Relaxed structures: SrHN

Films of SrHN with (110) faces were cut to different thicknesses. Each has the bulk's composition, and bare surfaces. The in-plane lattice was held at the bulk's, and all atoms relaxed.

SrHN (I4mm), relaxed in HSE06 (our DFT code):
{"group": "I4mm", "cell": {"a": 3.78, "c": 5.996}, "sites": [["H", "2a", 0, 0, 0.5765], ["N", "2a", 0, 0, 0.4048], ["Sr", "2a", 0, 0, 0.9995]]}

SrHN (I4mm), relaxed in PBEsol (our DFT code):
{"group": "I4mm", "cell": {"a": 3.748, "c": 5.952}, "sites": [["H", "2a", 0, 0, 0.5785], ["N", "2a", 0, 0, 0.4034], ["Sr", "2a", 0, 0, 0.9989]]}

SrHN (I4mm), relaxed in r2SCAN+SOC (our DFT code):
{"group": "I4mm", "cell": {"a": 3.785, "c": 5.994}, "sites": [["H", "2a", 0, 0, 0.5771], ["N", "2a", 0, 0, 0.4049], ["Sr", "2a", 0, 0, 0.9988]]}

The (110) surface of SrHN (I4mm), 7.9 Å film, relaxed in HSE06 (our DFT code):
9
Lattice="4.0165 0.0043 0 -0.4626 3.9897 0 0 0 18.2996" pbc="T T F"
H -0.301 3.846 5.592
Sr 1.82 1.959 6.636
N -0.296 3.842 6.627
Sr 3.844 0.158 9.15
N 2.005 1.794 9.15
H 1.237 2.477 9.15
Sr 1.82 1.959 11.663
N -0.296 3.842 11.673
H -0.301 3.846 12.708

The (110) surface of SrHN (I4mm), 7.9 Å film, relaxed in PBEsol (our DFT code):
9
Lattice="3.9853 0.0018 0 -0.4614 3.9585 0 0 0 18.2996" pbc="T T F"
H -0.276 3.793 5.616
Sr 1.772 1.971 6.655
N -0.255 3.775 6.663
Sr 3.796 0.17 9.15
N 1.972 1.793 9.15
H 1.194 2.485 9.15
Sr 1.772 1.971 11.645
N -0.255 3.775 11.637
H -0.276 3.793 12.684

The (110) surface of SrHN (I4mm), 7.9 Å film, relaxed in r2SCAN (our DFT code):
9
Lattice="4.0184 0.0074 0 -0.4596 3.9921 0 0 0 18.2996" pbc="T T F"
H -0.284 3.835 5.589
Sr 1.823 1.961 6.627
N -0.306 3.855 6.627
Sr 3.847 0.16 9.15
N 2.006 1.799 9.15
H 1.235 2.484 9.15
Sr 1.823 1.961 11.673
N -0.306 3.855 11.672
H -0.284 3.835 12.711

The (110) surface of SrHN (I4mm), 7.9 Å film, relaxed in r2SCAN+SOC (our DFT code) (doubtful: this method may have relaxed the cell to another structure than the given one):
9
Lattice="4.0182 0.0074 0 -0.4597 3.9919 0 0 0 18.2996" pbc="T T F"
H -0.336 3.882 5.583
N 3.974 0.047 6.596
Sr 1.987 1.815 6.604
Sr 3.897 0.115 9.15
N 2.067 1.744 9.15
H 1.297 2.429 9.15
N 3.974 0.047 11.704
Sr 1.987 1.815 11.695
H -0.336 3.882 12.717

The (110) surface of SrHN (I4mm), 10.6 Å film, relaxed in HSE06 (our DFT code):
12
Lattice="4.0165 0.0043 0 -0.4626 3.9897 0 0 0 20.9494" pbc="T T F"
H -0.274 3.822 5.544
Sr 1.812 1.965 6.621
N -0.242 3.794 6.577
Sr 3.908 0.101 9.056
N 2.07 1.736 9.142
H 1.321 2.403 9.375
H 3.561 0.41 11.575
N -0.17 3.729 11.807
Sr 1.668 2.094 11.894
Sr -0.427 3.958 14.328
N 1.997 1.801 14.372
H 1.965 1.83 15.406

The (110) surface of SrHN (I4mm), 10.6 Å film, relaxed in r2SCAN (our DFT code):
12
Lattice="4.0184 0.0074 0 -0.4596 3.9921 0 0 0 20.9494" pbc="T T F"
H -0.257 3.811 5.543
Sr 1.821 1.962 6.612
N -0.249 3.804 6.58
Sr 3.91 0.104 9.063
N 2.069 1.742 9.144
H 1.315 2.413 9.36
H 3.554 0.42 11.589
N -0.17 3.735 11.806
Sr 1.671 2.097 11.887
Sr -0.418 3.955 14.337
N 1.99 1.812 14.369
H 1.982 1.819 15.407

The (110) surface of SrHN (I4mm), 10.6 Å film, relaxed in r2SCAN+SOC (our DFT code):
12
Lattice="4.0182 0.0074 0 -0.4597 3.9919 0 0 0 20.9494" pbc="T T F"
H -0.257 3.812 5.542
Sr 1.821 1.963 6.611
N -0.248 3.804 6.58
Sr 3.91 0.104 9.062
N 2.069 1.742 9.143
H 1.315 2.413 9.36
H 3.554 0.42 11.589
N -0.17 3.734 11.806
Sr 1.671 2.096 11.887
Sr -0.418 3.955 14.338
N 1.991 1.812 14.37
H 1.982 1.819 15.408

The (110) surface of SrHN (I4mm), 10.6 Å film, relaxed in PBEsol (SIESTA):
12
Lattice="3.9915 -0.0001 0 -0.464 3.9644 0 0 0 20.9494" pbc="T T F"
H -0.27 3.792 5.538
Sr 1.8 1.95 6.635
N -0.246 3.77 6.604
Sr 3.893 0.088 9.062
N 2.058 1.721 9.148
H 1.291 2.403 9.417
H 3.519 0.42 11.533
N -0.17 3.703 11.801
Sr 1.665 2.07 11.887
N 1.982 1.788 14.346
Sr -0.428 3.932 14.314
H 1.958 1.81 15.412

The (110) surface of SrHN (I4mm), 13.2 Å film, relaxed in HSE06 (our DFT code):
15
Lattice="4.0165 0.0043 0 -0.4626 3.9897 0 0 0 23.5992" pbc="T T F"
H -0.248 3.799 5.547
Sr 1.843 1.938 6.612
N -0.217 3.772 6.581
Sr 3.913 0.097 9.069
N 2.082 1.726 9.13
H 1.32 2.403 9.268
H 3.609 0.367 11.8
Sr 1.712 2.054 11.8
N -0.101 3.668 11.8
H 1.32 2.403 14.331
Sr 3.913 0.097 14.53
N 2.082 1.726 14.469
Sr 1.843 1.938 16.987
N -0.217 3.772 17.018
H -0.248 3.799 18.052

The (110) surface of SrHN (I4mm), 13.2 Å film, relaxed in PBEsol (our DFT code):
15
Lattice="3.9853 0.0018 0 -0.4614 3.9585 0 0 0 23.5992" pbc="T T F"
H -0.225 3.748 5.59
N -0.196 3.723 6.636
Sr 1.817 1.931 6.651
Sr 3.876 0.099 9.093
N 2.06 1.715 9.152
H 1.29 2.4 9.298
H 3.568 0.373 11.8
Sr 1.697 2.038 11.8
N -0.1 3.637 11.8
H 1.29 2.4 14.301
N 2.06 1.715 14.447
Sr 3.876 0.099 14.506
Sr 1.817 1.931 16.948
N -0.196 3.723 16.963
H -0.225 3.748 18.009

The (110) surface of SrHN (I4mm), 13.2 Å film, relaxed in r2SCAN (our DFT code):
15
Lattice="4.0184 0.0074 0 -0.4596 3.9921 0 0 0 23.5992" pbc="T T F"
H -0.228 3.786 5.544
Sr 1.852 1.935 6.601
N -0.224 3.782 6.582
Sr 3.918 0.097 9.072
N 2.084 1.729 9.128
H 1.319 2.41 9.255
H 3.599 0.38 11.8
Sr 1.71 2.062 11.8
N -0.107 3.679 11.8
H 1.319 2.41 14.345
Sr 3.918 0.097 14.527
N 2.084 1.729 14.471
Sr 1.852 1.935 16.999
N -0.224 3.782 17.017
H -0.228 3.786 18.055

The (110) surface of SrHN (I4mm), 13.2 Å film, relaxed in r2SCAN+SOC (our DFT code):
15
Lattice="4.0182 0.0074 0 -0.4597 3.9919 0 0 0 23.5992" pbc="T T F"
H -0.227 3.785 5.543
Sr 1.853 1.934 6.6
N -0.224 3.782 6.582
Sr 3.917 0.097 9.072
N 2.083 1.729 9.128
H 1.318 2.41 9.253
H 3.599 0.381 11.8
Sr 1.71 2.062 11.8
N -0.108 3.679 11.8
H 1.318 2.41 14.346
Sr 3.917 0.097 14.527
N 2.083 1.729 14.471
Sr 1.853 1.934 16.999
N -0.224 3.782 17.018
H -0.227 3.785 18.056

The (110) surface of SrHN (I4mm), 15.9 Å film, relaxed in HSE06 (our DFT code):
18
Lattice="4.0165 0.0043 0 -0.4626 3.9897 0 0 0 26.249" pbc="T T F"
H -0.229 3.782 5.53
Sr 1.858 1.925 6.599
N -0.2 3.756 6.564
Sr 3.933 0.078 9.048
N 2.101 1.708 9.119
H 1.342 2.384 9.276
H 3.606 0.37 11.671
Sr 1.708 2.058 11.81
N -0.109 3.675 11.781
Sr 3.947 0.066 14.439
N 2.131 1.682 14.468
H 1.366 2.363 14.578
H 3.582 0.391 16.973
N -0.138 3.701 17.13
Sr 1.694 2.071 17.201
N 2.04 1.763 19.685
Sr -0.382 3.918 19.65
H 2.011 1.789 20.719

The (110) surface of SrHN (I4mm), 15.9 Å film, relaxed in PBEsol (our DFT code):
18
Lattice="3.9853 0.0018 0 -0.4614 3.9585 0 0 0 26.249" pbc="T T F"
H -0.205 3.731 5.581
Sr 1.835 1.915 6.648
N -0.178 3.706 6.626
Sr 3.9 0.078 9.08
N 2.083 1.695 9.152
H 1.315 2.378 9.323
H 3.562 0.378 11.659
Sr 1.69 2.045 11.823
N -0.112 3.647 11.791
Sr 3.913 0.066 14.426
N 2.112 1.669 14.458
H 1.339 2.356 14.59
H 3.538 0.4 16.926
N -0.141 3.673 17.097
Sr 1.677 2.056 17.169
N 2.046 1.728 19.623
Sr -0.389 3.894 19.601
H 2.018 1.752 20.668

The (110) surface of SrHN (I4mm), 15.9 Å film, relaxed in r2SCAN (our DFT code):
18
Lattice="4.0184 0.0074 0 -0.4596 3.9921 0 0 0 26.249" pbc="T T F"
H -0.211 3.77 5.525
Sr 1.868 1.921 6.586
N -0.203 3.764 6.563
Sr 3.939 0.078 9.05
N 2.103 1.712 9.116
H 1.34 2.39 9.262
H 3.599 0.38 11.677
Sr 1.709 2.062 11.806
N -0.111 3.682 11.779
Sr 3.948 0.07 14.443
N 2.128 1.69 14.47
H 1.36 2.373 14.572
H 3.579 0.398 16.987
N -0.136 3.704 17.133
Sr 1.7 2.071 17.199
N 2.036 1.772 19.686
Sr -0.371 3.913 19.663
H 2.028 1.778 20.724

The (110) surface of SrHN (I4mm), 15.9 Å film, relaxed in r2SCAN+SOC (our DFT code):
18
Lattice="4.0182 0.0074 0 -0.4597 3.9919 0 0 0 26.249" pbc="T T F"
H -0.212 3.771 5.524
Sr 1.868 1.921 6.585
N -0.206 3.766 6.562
Sr 3.938 0.079 9.05
N 2.103 1.712 9.116
H 1.34 2.391 9.262
H 3.601 0.379 11.68
Sr 1.71 2.061 11.806
N -0.11 3.68 11.779
Sr 3.949 0.069 14.443
N 2.129 1.688 14.47
H 1.362 2.371 14.569
H 3.579 0.398 16.987
N -0.136 3.704 17.133
Sr 1.699 2.071 17.199
N 2.033 1.774 19.687
Sr -0.371 3.913 19.664
H 2.027 1.779 20.725
